Computed properties of NaMgSbI6 (P312)

This crystal was built from KMgBiI6 (P312) by replacing K by Na, then replacing Bi by Sb.

Structure relaxed by PBEsol in the program VASP. Also run on that structure: the hybrid HSE06 (VASP). Relaxed separately: the machine-learned potential SevenNet-l3i5+D3(BJ) and r2SCAN (GPAW).

Computing times, on virtual CPUs of a shared Intel Xeon server
Method | k-points | One run
PBEsol (VASP) | 4×4×4 | not given
r2SCAN (GPAW) | 4×4×4 | 4.7 min on 8 CPUs
MN15-L (VASP) | 4×4×4 | not given
HSE06 (VASP) | 2×2×2 | not given
DD-r2SCANH (VASP) | 2×2×2 | not given
SevenNet-l3i5+D3(BJ) | n/a | under 1 s on 1 CPU
One run is the wall time to compute the 9-atom cell from scratch, at fixed geometry with those k-points, plus any analysis of its bands, orbitals and charges, which differs between methods. One run of DD-r2SCANH (VASP) leaves out the run for its permittivity.

Spin-orbit coupling is left out of the properties listed below, though the crystal holds I and Sb. The formation energy's elemental references include the I2 molecule.

Trigonal, P312 (No. 149), with a = 7.476 Å, c = 7.032 Å
Mg 1f (2/3, 1/3, 1/2)
Na 1a (0, 0, 0)
I 6l (0.3617, 0.0117, 0.257)
Sb 1d (1/3, 2/3, 1/2)

Na has 6 I at 3.22 Å; Mg has 6 I at 2.90 Å; Sb has 6 I at 3.01 Å.

Band gap (eV): PBEsol gives 2.28, HSE06 gives 2.95, r2SCAN gives 2.59
Formation energy (eV/atom): PBEsol gives −0.965, SevenNet-l3i5+D3(BJ) gives −1.055
Volume per atom (Å³): PBEsol gives 37.82, SevenNet-l3i5+D3(BJ) gives 37.32, r2SCAN gives 39.33
Bulk modulus (GPa): PBEsol gives 15, SevenNet-l3i5+D3(BJ) gives 20, r2SCAN gives 16
Harmonic-mean hole mass (m_e): PBEsol gives 1.22
Mean electronic permittivity: PBEsol gives 5.40
Shear modulus (GPa): PBEsol gives 6, SevenNet-l3i5+D3(BJ) gives 7, r2SCAN gives 7
Debye temperature from elasticity (K): PBEsol gives 118, SevenNet-l3i5+D3(BJ) gives 127, r2SCAN gives 126

In PBEsol the valence edge is mainly I p; the conduction edge is mainly Sb p and I p.

At 0 K, PBEsol finds a vibration that is very soft or unstable, though PBEsol in the program GPAW finds no imaginary vibration at the zone centre.